Relaxed structures: BaSrNb2O6

Biaxial strain was applied to BaSrNb2O6 in the (100) plane. Positive strain is tensile. The atoms and the rest of the lattice relaxed, so that the only stress is the imposed one.

BaSrNb2O6 (P4/mmm), +1% biaxial strain in the (100) plane, relaxed in PBE (Quantum ESPRESSO):
{"group": "Pmmm", "cell": {"a": 4.077, "b": 4.138, "c": 8.251}, "sites": [["Ba", "1c", 0, 0, 0.5], ["Nb", "2t", 0.5, 0.5, 0.2462], ["O", "1f", 0.5, 0.5, 0], ["O", "1h", 0.5, 0.5, 0.5], ["O", "2r", 0, 0.5, 0.2433], ["O", "2s", 0.5, 0, 0.2426], ["Sr", "1a", 0, 0, 0]]}

BaSrNb2O6 (P4/mmm), +2% biaxial strain in the (100) plane, relaxed in PBE (Quantum ESPRESSO):
{"group": "Pmmm", "cell": {"a": 4.058, "b": 4.179, "c": 8.333}, "sites": [["Ba", "1c", 0, 0, 0.5], ["Nb", "2t", 0.5, 0.5, 0.2459], ["O", "1f", 0.5, 0.5, 0], ["O", "1h", 0.5, 0.5, 0.5], ["O", "2r", 0, 0.5, 0.2436], ["O", "2s", 0.5, 0, 0.2423], ["Sr", "1a", 0, 0, 0]]}

BaSrNb2O6 (P4/mmm), +3% biaxial strain in the (100) plane, relaxed in PBE (Quantum ESPRESSO):
{"group": "Pmmm", "cell": {"a": 4.04, "b": 4.22, "c": 8.414}, "sites": [["Ba", "1c", 0, 0, 0.5], ["Nb", "2t", 0.5, 0.5, 0.2455], ["O", "1f", 0.5, 0.5, 0], ["O", "1h", 0.5, 0.5, 0.5], ["O", "2r", 0, 0.5, 0.2438], ["O", "2s", 0.5, 0, 0.2418], ["Sr", "1a", 0, 0, 0]]}

BaSrNb2O6 (P4/mmm), +3% biaxial strain in the (100) plane, other dimensions held, relaxed in PBE (Quantum ESPRESSO):
{"group": "Pmmm", "cell": {"a": 4.097, "b": 4.22, "c": 8.414}, "sites": [["Ba", "1c", 0, 0, 0.5], ["Nb", "2t", 0.5, 0.5, 0.2455], ["O", "1f", 0.5, 0.5, 0], ["O", "1h", 0.5, 0.5, 0.5], ["O", "2r", 0, 0.5, 0.2435], ["O", "2s", 0.5, 0, 0.2422], ["Sr", "1a", 0, 0, 0]]}
